Relaxed structures: Mg3HgZn4Te8

One point defect at a time was put into Mg3HgZn4Te8: Zn-on-Mg antisite (site 2 of 3); Zn vacancy (site 1 of 4). The perfect cell has 48 atoms. Its lattice was held, and the atoms relaxed.

A neutral Zn-on-Mg antisite (site 2 of 3) in Mg3HgZn4Te8 (P3m1), 48-atom cell, relaxed in r2SCAN:
{"group": "P31m", "cell": {"a": 7.697, "c": 29.362}, "sites": [["Hg", "1a", 0, 0, 0.6251], ["Hg", "2b", "1/3", "2/3", 0.622], ["Mg", "2b", "1/3", "2/3", 0.3715], ["Mg", "3c", 0, 0.6645, 0.7535], ["Mg", "3c", 0, 0.6665, 0.0039], ["Te", "1a", 0, 0, 0.2188], ["Te", "1a", 0, 0, 0.4632], ["Te", "1a", 0, 0, 0.7206], ["Te", "1a", 0, 0, 0.9693], ["Te", "2b", "1/3", "2/3", 0.2203], ["Te", "2b", "1/3", "2/3", 0.4669], ["Te", "2b", "1/3", "2/3", 0.7186], ["Te", "2b", "1/3", "2/3", 0.9693], ["Te", "3c", 0, 0.666, 0.0999], ["Te", "3c", 0, 0.6664, 0.8495], ["Te", "3c", 0, 0.6697, 0.5848], ["Te", "3c", 0, 0.6788, 0.3392], ["Zn", "1a", 0, 0, 0.1283], ["Zn", "1a", 0, 0, 0.3717], ["Zn", "1a", 0, 0, 0.8786], ["Zn", "2b", "1/3", "2/3", 0.1294], ["Zn", "2b", "1/3", "2/3", 0.8787], ["Zn", "3c", 0, 0.6691, 0.4942], ["Zn", "3c", 0, 0.6693, 0.2485]]}

A neutral Zn-on-Mg antisite (site 2 of 3) in Mg3HgZn4Te8 (P3m1), 48-atom cell, relaxed in PBEsol:
{"group": "P31m", "cell": {"a": 7.64, "c": 29.183}, "sites": [["Hg", "1a", 0, 0, 0.6249], ["Hg", "2b", "1/3", "2/3", 0.6213], ["Mg", "2b", "1/3", "2/3", 0.3717], ["Mg", "3c", 0, 0.3335, 0.0044], ["Mg", "3c", 0, 0.3361, 0.7535], ["Te", "1a", 0, 0, 0.219], ["Te", "1a", 0, 0, 0.4631], ["Te", "1a", 0, 0, 0.72], ["Te", "1a", 0, 0, 0.9689], ["Te", "2b", "1/3", "2/3", 0.2206], ["Te", "2b", "1/3", "2/3", 0.4674], ["Te", "2b", "1/3", "2/3", 0.7175], ["Te", "2b", "1/3", "2/3", 0.9689], ["Te", "3c", 0, 0.32, 0.3391], ["Te", "3c", 0, 0.3298, 0.5846], ["Te", "3c", 0, 0.3336, 0.8497], ["Te", "3c", 0, 0.3341, 0.1006], ["Zn", "1a", 0, 0, 0.1285], ["Zn", "1a", 0, 0, 0.3719], ["Zn", "1a", 0, 0, 0.8783], ["Zn", "2b", "1/3", "2/3", 0.1298], ["Zn", "2b", "1/3", "2/3", 0.8785], ["Zn", "3c", 0, 0.3304, 0.4942], ["Zn", "3c", 0, 0.3306, 0.2485]]}

A neutral Zn vacancy (site 1 of 4) in Mg3HgZn4Te8 (P3m1), 48-atom cell, spin-polarized, relaxed in r2SCAN:
{"group": "P31m", "cell": {"a": 7.697, "c": 29.362}, "sites": [["Hg", "1a", 0, 0, 0.6243], ["Hg", "2b", "1/3", "2/3", 0.625], ["Mg", "1a", 0, 0, 0.3707], ["Mg", "2b", "1/3", "2/3", 0.3696], ["Mg", "3c", 0, 0.6655, 0.0058], ["Mg", "3c", 0, 0.6673, 0.7553], ["Te", "1a", 0, 0, 0.2134], ["Te", "1a", 0, 0, 0.4671], ["Te", "1a", 0, 0, 0.72], ["Te", "1a", 0, 0, 0.9706], ["Te", "2b", "1/3", "2/3", 0.2185], ["Te", "2b", "1/3", "2/3", 0.4664], ["Te", "2b", "1/3", "2/3", 0.7205], ["Te", "2b", "1/3", "2/3", 0.9698], ["Te", "3c", 0, 0.6603, 0.1008], ["Te", "3c", 0, 0.666, 0.5857], ["Te", "3c", 0, 0.6672, 0.8505], ["Te", "3c", 0, 0.6683, 0.3362], ["Zn", "1a", 0, 0, 0.8807], ["Zn", "2b", "1/3", "2/3", 0.1276], ["Zn", "2b", "1/3", "2/3", 0.88], ["Zn", "3c", 0, 0.6661, 0.4947], ["Zn", "3c", 0, 0.6733, 0.2445]]}

A neutral Zn vacancy (site 1 of 4) in Mg3HgZn4Te8 (P3m1), 48-atom cell, spin-polarized, relaxed in PBEsol:
{"group": "P31m", "cell": {"a": 7.64, "c": 29.183}, "sites": [["Hg", "1a", 0, 0, 0.6241], ["Hg", "2b", "1/3", "2/3", 0.6247], ["Mg", "1a", 0, 0, 0.3706], ["Mg", "2b", "1/3", "2/3", 0.3689], ["Mg", "3c", 0, 0.3328, 0.7559], ["Mg", "3c", 0, 0.3336, 0.0075], ["Te", "1a", 0, 0, 0.2103], ["Te", "1a", 0, 0, 0.4674], ["Te", "1a", 0, 0, 0.7194], ["Te", "1a", 0, 0, 0.9707], ["Te", "2b", "1/3", "2/3", 0.218], ["Te", "2b", "1/3", "2/3", 0.4662], ["Te", "2b", "1/3", "2/3", 0.7199], ["Te", "2b", "1/3", "2/3", 0.9706], ["Te", "3c", 0, 0.3301, 0.1029], ["Te", "3c", 0, 0.3309, 0.3348], ["Te", "3c", 0, 0.3332, 0.8514], ["Te", "3c", 0, 0.334, 0.5856], ["Zn", "1a", 0, 0, 0.8811], ["Zn", "2b", "1/3", "2/3", 0.1266], ["Zn", "2b", "1/3", "2/3", 0.8808], ["Zn", "3c", 0, 0.3245, 0.2432], ["Zn", "3c", 0, 0.3343, 0.4946]]}
